Relaxed structures: Fe3Ga

The amount of Hg in Fe3Ga was varied, by putting it in place of one Ga atom in cells of 32 and 16 atoms. In each cell the atoms and the lattice relaxed.

Fe3Ga (Pm-3m), spin-polarized, relaxed in HSE12 (our DFT code):
{"group": "Pm-3m", "cell": {"a": 3.735}, "sites": [["Fe", "3c", 0, 0.5, 0.5], ["Ga", "1a", 0, 0, 0]]}

Fe3Ga (Pm-3m), spin-polarized, relaxed in HSE06 (our DFT code):
{"group": "Pm-3m", "cell": {"a": 3.714}, "sites": [["Fe", "3c", 0, 0.5, 0.5], ["Ga", "1a", 0, 0, 0]]}

Hg substituting for Ga in Fe3Ga (Pm-3m), 12.5% Hg, spin-polarized, relaxed in r2SCAN (our DFT code):
{"group": "Pm-3m", "cell": {"a": 7.331}, "sites": [["Fe", "12i", 0, 0.2563, 0.2563], ["Fe", "12j", 0.2517, 0.2517, 0.5], ["Ga", "1b", 0.5, 0.5, 0.5], ["Ga", "3c", 0, 0.5, 0.5], ["Ga", "3d", 0, 0, 0.5], ["Hg", "1a", 0, 0, 0]]}

Hg substituting for Ga in Fe3Ga (Pm-3m), 12.5% Hg, spin-polarized, relaxed in PBEsol (our DFT code):
{"group": "Pm-3m", "cell": {"a": 7.24}, "sites": [["Fe", "12i", 0, 0.2561, 0.2561], ["Fe", "12j", 0.2514, 0.2514, 0.5], ["Ga", "1b", 0.5, 0.5, 0.5], ["Ga", "3c", 0, 0.5, 0.5], ["Ga", "3d", 0, 0, 0.5], ["Hg", "1a", 0, 0, 0]]}

Hg substituting for Ga in Fe3Ga (Pm-3m), 12.5% Hg, spin-polarized, relaxed in r2SCAN+rVV10 (our DFT code):
{"group": "Pm-3m", "cell": {"a": 7.304}, "sites": [["Fe", "12i", 0, 0.2562, 0.2562], ["Fe", "12j", 0.2517, 0.2517, 0.5], ["Ga", "1b", 0.5, 0.5, 0.5], ["Ga", "3c", 0, 0.5, 0.5], ["Ga", "3d", 0, 0, 0.5], ["Hg", "1a", 0, 0, 0]]}

Hg substituting for Ga in Fe3Ga (Pm-3m), 12.5% Hg, spin-polarized, relaxed in HSE12 (our DFT code) (doubtful: the cells may be in different spin or electronic states, so their differences needn't come from the stated change):
{"group": "Pm-3m", "cell": {"a": 7.525}, "sites": [["Fe", "12i", 0, 0.258, 0.258], ["Fe", "12j", 0.2528, 0.2528, 0.5], ["Ga", "1b", 0.5, 0.5, 0.5], ["Ga", "3c", 0, 0.5, 0.5], ["Ga", "3d", 0, 0, 0.5], ["Hg", "1a", 0, 0, 0]]}

Hg substituting for Ga in Fe3Ga (Pm-3m), 12.5% Hg, spin-polarized, relaxed in HSE06 (our DFT code) (doubtful: the cells may be in different spin or electronic states, so their differences needn't come from the stated change):
{"group": "Pm-3m", "cell": {"a": 7.506}, "sites": [["Fe", "12i", 0, 0.2581, 0.2581], ["Fe", "12j", 0.2526, 0.2526, 0.5], ["Ga", "1b", 0.5, 0.5, 0.5], ["Ga", "3c", 0, 0.5, 0.5], ["Ga", "3d", 0, 0, 0.5], ["Hg", "1a", 0, 0, 0]]}

Hg substituting for Ga in Fe3Ga (Pm-3m), 25% Hg, spin-polarized, relaxed in r2SCAN (our DFT code):
{"group": "Im-3m", "cell": {"a": 7.38}, "sites": [["Fe", "24h", 0, 0.2547, 0.2547], ["Ga", "6b", 0, 0, 0.5], ["Hg", "2a", 0, 0, 0]]}

Hg substituting for Ga in Fe3Ga (Pm-3m), 25% Hg, spin-polarized, relaxed in PBEsol (our DFT code):
{"group": "Im-3m", "cell": {"a": 7.281}, "sites": [["Fe", "24h", 0, 0.2547, 0.2547], ["Ga", "6b", 0, 0, 0.5], ["Hg", "2a", 0, 0, 0]]}

Hg substituting for Ga in Fe3Ga (Pm-3m), 25% Hg, spin-polarized, relaxed in LDA (VASP):
{"group": "Im-3m", "cell": {"a": 7.182}, "sites": [["Fe", "24h", 0, 0.255, 0.255], ["Ga", "6b", 0, 0, 0.5], ["Hg", "2a", 0, 0, 0]]}

Hg substituting for Ga in Fe3Ga (Pm-3m), 25% Hg, spin-polarized, relaxed in r2SCAN+rVV10 (our DFT code):
{"group": "Im-3m", "cell": {"a": 7.351}, "sites": [["Fe", "24h", 0, 0.2546, 0.2546], ["Ga", "6b", 0, 0, 0.5], ["Hg", "2a", 0, 0, 0]]}

Hg substituting for Ga in Fe3Ga (Pm-3m), 25% Hg, spin-polarized, relaxed in HSE12 (our DFT code):
{"group": "Im-3m", "cell": {"a": 7.572}, "sites": [["Fe", "24h", 0, 0.255, 0.255], ["Ga", "6b", 0, 0, 0.5], ["Hg", "2a", 0, 0, 0]]}

Hg substituting for Ga in Fe3Ga (Pm-3m), 25% Hg, spin-polarized, relaxed in HSE06 (our DFT code):
{"group": "Im-3m", "cell": {"a": 7.517}, "sites": [["Fe", "24h", 0, 0.2548, 0.2548], ["Ga", "6b", 0, 0, 0.5], ["Hg", "2a", 0, 0, 0]]}
